Relaxed structures: Ta3Mo5

One point defect at a time was put into Ta3Mo5: Mo-on-Ta antisite (site 1 of 2); Mo-on-Ta antisite (site 2 of 2). The perfect cell has 32 atoms. Its lattice was held, and the atoms relaxed.

Ta3Mo5 (Cmmm), relaxed in PBEsol:
{"group": "Cmmm", "cell": {"a": 6.352, "b": 8.986, "c": 4.5}, "sites": [["Mo", "2b", 0, 0.5, 0], ["Mo", "4e", 0.25, 0.25, 0], ["Mo", "4h", 0.247, 0.5, 0.5], ["Ta", "2a", 0, 0, 0], ["Ta", "4j", 0, 0.249, 0.5]]}

A neutral Mo-on-Ta antisite (site 1 of 2) in Ta3Mo5 (Cmmm), 32-atom cell, relaxed in r2SCAN:
{"group": "Fmmm", "cell": {"a": 9.06, "b": 12.786, "c": 18.082}, "sites": [["Mo", "4a", 0, 0, 0], ["Mo", "8h", 0, 0.25, 0], ["Mo", "8i", 0, 0, 0.2497], ["Mo", "16k", 0.25, 0.1233, 0.25], ["Mo", "16m", 0, 0.1239, 0.1239], ["Mo", "16m", 0, 0.1254, 0.3755], ["Mo", "16o", 0.2475, 0.1258, 0], ["Ta", "4b", 0, 0, 0.5], ["Ta", "8c", 0, 0.25, 0.25], ["Ta", "16j", 0.25, 0.25, 0.1254], ["Ta", "16n", 0.2497, 0, 0.3757]]}

A neutral Mo-on-Ta antisite (site 1 of 2) in Ta3Mo5 (Cmmm), 32-atom cell, relaxed in PBEsol:
{"group": "Fmmm", "cell": {"a": 9.0, "b": 12.705, "c": 17.971}, "sites": [["Mo", "4a", 0, 0, 0], ["Mo", "8h", 0, 0.2499, 0], ["Mo", "8i", 0, 0, 0.2497], ["Mo", "16k", 0.25, 0.1235, 0.25], ["Mo", "16m", 0, 0.124, 0.124], ["Mo", "16m", 0, 0.1254, 0.3755], ["Mo", "16o", 0.2477, 0.1258, 0], ["Ta", "4b", 0, 0, 0.5], ["Ta", "8c", 0, 0.25, 0.25], ["Ta", "16j", 0.25, 0.25, 0.1253], ["Ta", "16n", 0.2498, 0, 0.3756]]}

A neutral Mo-on-Ta antisite (site 2 of 2) in Ta3Mo5 (Cmmm), 32-atom cell, relaxed in r2SCAN:
{"group": "Fmm2", "cell": {"a": 9.06, "b": 12.786, "c": 18.082}, "sites": [["Mo", "4a", 0, 0, 0.3743], ["Mo", "8b", 0.25, 0.25, 0.2503], ["Mo", "8c", 0, 0.1224, 0.4989], ["Mo", "8c", 0, 0.1236, 0.9996], ["Mo", "8c", 0, 0.1255, 0.2511], ["Mo", "8c", 0, 0.127, 0.7503], ["Mo", "8d", 0.2499, 0, 0], ["Mo", "16e", 0.2478, 0.1242, 0.375], ["Mo", "16e", 0.25, 0.125, 0.125], ["Ta", "4a", 0, 0, 0.126], ["Ta", "4a", 0, 0, 0.6255], ["Ta", "4a", 0, 0, 0.8743], ["Ta", "8b", 0.25, 0.25, 0.4997], ["Ta", "8c", 0, 0.2498, 0.8758], ["Ta", "8c", 0, 0.25, 0.6242], ["Ta", "8d", 0.2497, 0, 0.7499]]}

A neutral Mo-on-Ta antisite (site 2 of 2) in Ta3Mo5 (Cmmm), 32-atom cell, relaxed in PBEsol:
{"group": "Fmm2", "cell": {"a": 9.0, "b": 12.705, "c": 17.971}, "sites": [["Mo", "4a", 0, 0, 0.3744], ["Mo", "8b", 0.25, 0.25, 0.2503], ["Mo", "8c", 0, 0.1226, 0.499], ["Mo", "8c", 0, 0.1237, 0.9997], ["Mo", "8c", 0, 0.1254, 0.2511], ["Mo", "8c", 0, 0.1269, 0.7503], ["Mo", "8d", 0.25, 0, 0.4999], ["Mo", "16e", 0.2479, 0.1242, 0.375], ["Mo", "16e", 0.25, 0.125, 0.125], ["Ta", "4a", 0, 0, 0.1258], ["Ta", "4a", 0, 0, 0.6254], ["Ta", "4a", 0, 0, 0.8745], ["Ta", "8b", 0.25, 0.25, 0.4997], ["Ta", "8c", 0, 0.2499, 0.8756], ["Ta", "8c", 0, 0.25, 0.6244], ["Ta", "8d", 0.2499, 0, 0.75]]}
